Relaxed structures: Ge2Si3

The amount of Ga in Ge2Si3 was varied, by putting it in place of one Si atom (site 1 of 3) in cells of 20 and 10 atoms. In each cell the atoms and the lattice relaxed.

Ge2Si3 (Imma), relaxed in HSE06:
{"group": "Imma", "cell": {"a": 3.912, "b": 3.914, "c": 27.601}, "sites": [["Ge", "4e", 0, 0.25, 0.0746], ["Ge", "4e", 0, 0.25, 0.2763], ["Si", "4e", 0, 0.25, 0.4759], ["Si", "4e", 0, 0.25, 0.6734], ["Si", "4e", 0, 0.25, 0.8749]]}

Ga substituting for Si (site 1 of 3) in Ge2Si3 (Imma), 8.33% Ga, relaxed in r2SCAN:
20
Lattice="3.905 -3.9005 0 -3.9063 -3.9018 0 -1.9525 1.9503 -13.9468" pbc="T T T"
Si -3.906 -2.927 -13.291
Si 0 -2.926 -13.288
Ge -1.954 -2.937 -11.895
Ge -1.952 0.986 -11.895
Si -1.954 -4.877 -10.463
Ga -1.953 -0.976 -10.441
Si -0.028 -4.877 -9.09
Si 0.027 -0.974 -9.09
Ge -3.906 -2.927 -7.696
Ge 0 -2.926 -7.7
Ge -1.951 -2.91 -6.221
Ge 1.95 -2.942 -6.221
Si -1.954 -4.877 -4.842
Si -1.953 -0.976 -4.813
Si -0.007 -4.882 -3.487
Si 0.006 -0.97 -3.487
Ge -0.001 -6.827 -2.073
Ge -0.001 -2.926 -2.099
Si -1.939 -2.924 -0.688
Si 1.938 -2.928 -0.688

Ga substituting for Si (site 1 of 3) in Ge2Si3 (Imma), 8.33% Ga, relaxed in PBEsol:
20
Lattice="3.9002 -3.8946 0 -3.9013 -3.8957 0 -1.9501 1.9473 -13.9305" pbc="T T T"
Si -3.901 -2.922 -13.276
Si 0 -2.921 -13.272
Ge -1.952 -2.931 -11.88
Ge -1.949 0.982 -11.88
Si -1.951 -4.869 -10.452
Ga -1.95 -0.974 -10.428
Si -0.028 -4.87 -9.085
Si 0.027 -0.972 -9.085
Ge -3.901 -2.922 -7.688
Ge 0 -2.921 -7.695
Ge -1.947 -2.903 -6.214
Ge 1.946 -2.94 -6.214
Si -1.951 -4.869 -4.837
Si -1.951 -0.974 -4.802
Si -0.008 -4.876 -3.483
Si 0.007 -0.966 -3.483
Ge -0.001 -6.817 -2.066
Ge 0 -2.921 -2.098
Si -1.934 -2.919 -0.685
Si 1.934 -2.924 -0.685

Ga substituting for Si (site 1 of 3) in Ge2Si3 (Imma), 8.33% Ga, relaxed in HSE06:
20
Lattice="3.9114 -3.8986 0 -3.9165 -3.9037 0 -1.9557 1.9493 -13.962" pbc="T T T"
Si -3.916 -2.928 -13.312
Si -0.002 -2.926 -13.308
Ge -1.961 -2.944 -11.918
Ge -1.955 0.99 -11.918
Si -1.96 -4.878 -10.465
Ga -1.958 -0.977 -10.446
Si -0.034 -4.878 -9.098
Si 0.03 -0.973 -9.098
Ge -3.916 -2.928 -7.697
Ge -0.002 -2.926 -7.704
Ge -1.956 -2.91 -6.224
Ge 1.952 -2.942 -6.224
Si -1.96 -4.878 -4.845
Si -1.958 -0.977 -4.813
Si -0.01 -4.883 -3.492
Si 0.006 -0.969 -3.492
Ge -0.004 -6.827 -2.076
Ge -0.002 -2.926 -2.105
Si -1.943 -2.925 -0.693
Si 1.939 -2.927 -0.693

Ga substituting for Si (site 1 of 3) in Ge2Si3 (Imma), 16.7% Ga, relaxed in r2SCAN:
10
Lattice="-3.9017 0 0 0 3.8895 0 -1.9509 -1.9447 -14.1294" pbc="T T T"
Si -3.902 0.972 -13.52
Ge -1.951 0.972 -12.134
Ga -1.951 -0.972 -10.582
Si -3.902 -0.972 -9.122
Ge -3.902 0.972 -7.742
Ge -1.951 0.972 -6.262
Si -1.951 2.917 -4.872
Si -3.902 2.917 -3.535
Ge -3.902 0.972 -2.135
Si -1.951 0.972 -0.743

Ga substituting for Si (site 1 of 3) in Ge2Si3 (Imma), 16.7% Ga, relaxed in PBEsol:
10
Lattice="-3.8959 0 0 0 3.8848 0 -1.948 -1.9424 -14.1032" pbc="T T T"
Si -3.896 0.971 -13.492
Ge -1.948 0.971 -12.105
Ga -1.948 -0.971 -10.565
Si -3.896 -0.971 -9.114
Ge -3.896 0.971 -7.733
Ge -1.948 0.971 -6.252
Si -1.948 2.914 -4.861
Si -3.896 2.914 -3.528
Ge -3.896 0.971 -2.128
Si -1.948 0.971 -0.736
